Relaxed structures: GeO2

In GeO2, one Ge atom in 8 was replaced by Al, Si or Sb. All runs used one cell of 24 atoms, in which the atoms and the lattice relaxed.

Al substituting for Ge in GeO2 (P41212), 1 in 8, spin-polarized, relaxed in PBEsol (Quantum ESPRESSO):
{"group": "C2", "cell": {"a": 15.948, "b": 7.119, "c": 7.142, "beta": 116.6}, "sites": [["Al", "2a", 0, 0.5737, 0], ["Ge", "2b", 0, 0.0707, 0.5], ["Ge", "4c", 0.1247, 0.2488, 0.9447], ["Ge", "4c", 0.1259, 0.7531, 0.4503], ["Ge", "4c", 0.2496, 0.4276, 0.748], ["O", "4c", 0.0201, 0.2137, 0.7155], ["O", "4c", 0.0251, 0.7176, 0.2174], ["O", "4c", 0.1021, 0.4435, 0.0612], ["O", "4c", 0.1048, 0.9455, 0.5771], ["O", "4c", 0.1465, 0.0541, 0.1121], ["O", "4c", 0.1467, 0.5592, 0.6178], ["O", "4c", 0.2277, 0.2771, 0.9156], ["O", "4c", 0.2305, 0.7875, 0.4302]]}

Si substituting for Ge in GeO2 (P41212), 1 in 8, relaxed in PBEsol (Quantum ESPRESSO):
{"group": "C2", "cell": {"a": 15.879, "b": 7.034, "c": 7.045, "beta": 116.33}, "sites": [["Ge", "2b", 0, 0.0707, 0.5], ["Ge", "4c", 0.1234, 0.7453, 0.4402], ["Ge", "4c", 0.124, 0.2558, 0.951], ["Ge", "4c", 0.2498, 0.4284, 0.7506], ["O", "4c", 0.0215, 0.7113, 0.2046], ["O", "4c", 0.0216, 0.2172, 0.7174], ["O", "4c", 0.0953, 0.452, 0.0629], ["O", "4c", 0.1034, 0.9409, 0.5687], ["O", "4c", 0.1436, 0.5489, 0.6082], ["O", "4c", 0.1471, 0.0627, 0.1247], ["O", "4c", 0.2282, 0.7741, 0.4178], ["O", "4c", 0.2297, 0.2901, 0.934], ["Si", "2a", 0, 0.5759, 0]]}

Sb substituting for Ge in GeO2 (P41212), 1 in 8, spin-polarized, relaxed in PBEsol (Quantum ESPRESSO):
{"group": "C2", "cell": {"a": 16.459, "b": 6.877, "c": 7.186, "beta": 113.55}, "sites": [["Ge", "2b", 0, 0.423, 0.5], ["Ge", "4c", 0.1266, 0.7444, 0.8019], ["Ge", "4c", 0.1364, 0.2488, 0.3356], ["Ge", "4c", 0.2482, 0.5765, 0.2382], ["O", "4c", 0.0293, 0.2732, 0.3372], ["O", "4c", 0.0301, 0.7827, 0.8421], ["O", "4c", 0.0992, 0.5492, 0.6299], ["O", "4c", 0.127, 0.0323, 0.1976], ["O", "4c", 0.1513, 0.4465, 0.1972], ["O", "4c", 0.1515, 0.9475, 0.6858], ["O", "4c", 0.2267, 0.7009, 0.0105], ["O", "4c", 0.2296, 0.2469, 0.5655], ["Sb", "2a", 0, 0.9787, 0]]}
